Relaxed structures: HgZnSe2

In HgZnSe2, one Zn atom in 8 was replaced by Ga, Ag or In. All runs used one cell of 32 atoms, in which the atoms and the lattice relaxed.

HgZnSe2 (I-42d), relaxed in r2SCAN:
{"group": "I-42d", "cell": {"a": 5.947, "c": 11.692}, "sites": [["Hg", "4a", 0, 0, 0], ["Se", "8d", 0.2186, 0.75, 0.625], ["Zn", "4b", 0, 0, 0.5]]}

HgZnSe2 (I-42d), relaxed in r2SCAN+D3(BJ):
{"group": "I-42d", "cell": {"a": 5.916, "c": 11.62}, "sites": [["Hg", "4a", 0, 0, 0], ["Se", "8d", 0.2185, 0.75, 0.625], ["Zn", "4b", 0, 0, 0.5]]}

Ga substituting for Zn in HgZnSe2 (I-42d), 1 in 8, relaxed in r2SCAN:
{"group": "I-4", "cell": {"a": 8.464, "c": 23.386}, "sites": [["Ga", "2a", 0, 0, 0], ["Hg", "4e", 0, 0, 0.2523], ["Hg", "4f", 0, 0.5, 0.003], ["Hg", "8g", 0.2437, 0.2508, 0.3717], ["Se", "8g", 0.0119, 0.7671, 0.9379], ["Se", "8g", 0.0161, 0.7672, 0.4374], ["Se", "8g", 0.0172, 0.2647, 0.1883], ["Se", "8g", 0.0187, 0.2685, 0.6866], ["Zn", "2b", 0, 0, 0.5], ["Zn", "2c", 0, 0.5, 0.25], ["Zn", "2d", 0, 0.5, 0.75], ["Zn", "8g", 0.2469, 0.2504, 0.1244]]}

Ga substituting for Zn in HgZnSe2 (I-42d), 1 in 8, relaxed in PBEsol:
{"group": "I-4", "cell": {"a": 8.392, "c": 23.294}, "sites": [["Ga", "2a", 0, 0, 0], ["Hg", "4e", 0, 0, 0.2521], ["Hg", "4f", 0, 0.5, 0.0028], ["Hg", "8g", 0.2445, 0.2512, 0.3723], ["Se", "8g", 0.0118, 0.7647, 0.9375], ["Se", "8g", 0.0154, 0.7664, 0.4374], ["Se", "8g", 0.0163, 0.2641, 0.1883], ["Se", "8g", 0.0172, 0.2678, 0.6866], ["Zn", "2b", 0, 0, 0.5], ["Zn", "2c", 0, 0.5, 0.25], ["Zn", "2d", 0, 0.5, 0.75], ["Zn", "8g", 0.2474, 0.2509, 0.1247]]}

Ga substituting for Zn in HgZnSe2 (I-42d), 1 in 8, relaxed in r2SCAN+D3(BJ):
{"group": "I-4", "cell": {"a": 8.421, "c": 23.225}, "sites": [["Ga", "2a", 0, 0, 0], ["Hg", "4e", 0, 0, 0.2526], ["Hg", "4f", 0, 0.5, 0.0029], ["Hg", "8g", 0.2434, 0.2511, 0.3715], ["Se", "8g", 0.0114, 0.767, 0.9378], ["Se", "8g", 0.0161, 0.7673, 0.4374], ["Se", "8g", 0.0176, 0.2646, 0.1883], ["Se", "8g", 0.0189, 0.269, 0.6864], ["Zn", "2b", 0, 0, 0.5], ["Zn", "2c", 0, 0.5, 0.25], ["Zn", "2d", 0, 0.5, 0.75], ["Zn", "8g", 0.2468, 0.2503, 0.1242]]}

Ag substituting for Zn in HgZnSe2 (I-42d), 1 in 8, relaxed in r2SCAN:
{"group": "I-4", "cell": {"a": 8.383, "c": 23.731}, "sites": [["Ag", "2a", 0, 0, 0], ["Hg", "4e", 0, 0, 0.2451], ["Hg", "4f", 0, 0.5, 0.5017], ["Hg", "8g", 0.2448, 0.7518, 0.6252], ["Se", "8g", 0.0147, 0.2693, 0.1862], ["Se", "8g", 0.0153, 0.2608, 0.6902], ["Se", "8g", 0.0162, 0.7568, 0.9332], ["Se", "8g", 0.0164, 0.7646, 0.4379], ["Zn", "2b", 0, 0, 0.5], ["Zn", "2c", 0, 0.5, 0.25], ["Zn", "2d", 0, 0.5, 0.75], ["Zn", "8g", 0.2455, 0.2477, 0.6266]]}

Ag substituting for Zn in HgZnSe2 (I-42d), 1 in 8, relaxed in PBEsol:
{"group": "I-4", "cell": {"a": 8.316, "c": 23.594}, "sites": [["Ag", "2a", 0, 0, 0], ["Hg", "4e", 0, 0, 0.2457], ["Hg", "4f", 0, 0.5, 0.5018], ["Hg", "8g", 0.2453, 0.7515, 0.6253], ["Se", "8g", 0.0143, 0.2684, 0.1863], ["Se", "8g", 0.0149, 0.2607, 0.6899], ["Se", "8g", 0.0155, 0.758, 0.9338], ["Se", "8g", 0.0155, 0.7639, 0.4379], ["Zn", "2b", 0, 0, 0.5], ["Zn", "2c", 0, 0.5, 0.25], ["Zn", "2d", 0, 0.5, 0.75], ["Zn", "8g", 0.246, 0.2481, 0.6263]]}

Ag substituting for Zn in HgZnSe2 (I-42d), 1 in 8, relaxed in r2SCAN+D3(BJ):
{"group": "I-4", "cell": {"a": 8.336, "c": 23.599}, "sites": [["Ag", "2a", 0, 0, 0], ["Hg", "4e", 0, 0, 0.2447], ["Hg", "4f", 0, 0.5, 0.5017], ["Hg", "8g", 0.2442, 0.7522, 0.6252], ["Se", "8g", 0.0146, 0.2697, 0.1861], ["Se", "8g", 0.0154, 0.2605, 0.6903], ["Se", "8g", 0.0162, 0.757, 0.9332], ["Se", "8g", 0.0166, 0.7647, 0.4379], ["Zn", "2b", 0, 0, 0.5], ["Zn", "2c", 0, 0.5, 0.25], ["Zn", "2d", 0, 0.5, 0.75], ["Zn", "8g", 0.2454, 0.2476, 0.6266]]}

In substituting for Zn in HgZnSe2 (I-42d), 1 in 8, relaxed in r2SCAN:
{"group": "I-4", "cell": {"a": 8.488, "c": 23.59}, "sites": [["Hg", "4e", 0, 0, 0.2482], ["Hg", "4f", 0, 0.5, 0.004], ["Hg", "8g", 0.2402, 0.2474, 0.3706], ["In", "2a", 0, 0, 0], ["Se", "8g", 0.0124, 0.7531, 0.9334], ["Se", "8g", 0.0164, 0.7678, 0.4373], ["Se", "8g", 0.0172, 0.2673, 0.1875], ["Se", "8g", 0.0181, 0.2643, 0.6892], ["Zn", "2b", 0, 0, 0.5], ["Zn", "2c", 0, 0.5, 0.25], ["Zn", "2d", 0, 0.5, 0.75], ["Zn", "8g", 0.2462, 0.7514, 0.3739]]}

In substituting for Zn in HgZnSe2 (I-42d), 1 in 8, relaxed in PBEsol:
{"group": "I-4", "cell": {"a": 8.418, "c": 23.474}, "sites": [["Hg", "4e", 0, 0, 0.2484], ["Hg", "4f", 0, 0.5, 0.0037], ["Hg", "8g", 0.241, 0.248, 0.3712], ["In", "2a", 0, 0, 0], ["Se", "8g", 0.0124, 0.7512, 0.9332], ["Se", "8g", 0.0156, 0.767, 0.4373], ["Se", "8g", 0.0162, 0.2668, 0.1875], ["Se", "8g", 0.0167, 0.2639, 0.689], ["Zn", "2b", 0, 0, 0.5], ["Zn", "2c", 0, 0.5, 0.25], ["Zn", "2d", 0, 0.5, 0.75], ["Zn", "8g", 0.2456, 0.7515, 0.3737]]}

In substituting for Zn in HgZnSe2 (I-42d), 1 in 8, relaxed in r2SCAN+D3(BJ):
{"group": "I-4", "cell": {"a": 8.442, "c": 23.445}, "sites": [["Hg", "4e", 0, 0, 0.248], ["Hg", "4f", 0, 0.5, 0.004], ["Hg", "8g", 0.2399, 0.2472, 0.3705], ["In", "2a", 0, 0, 0], ["Se", "8g", 0.012, 0.7528, 0.9333], ["Se", "8g", 0.0165, 0.7679, 0.4373], ["Se", "8g", 0.0174, 0.2675, 0.1874], ["Se", "8g", 0.0184, 0.2642, 0.6893], ["Zn", "2b", 0, 0, 0.5], ["Zn", "2c", 0, 0.5, 0.25], ["Zn", "2d", 0, 0.5, 0.75], ["Zn", "8g", 0.2463, 0.7515, 0.374]]}
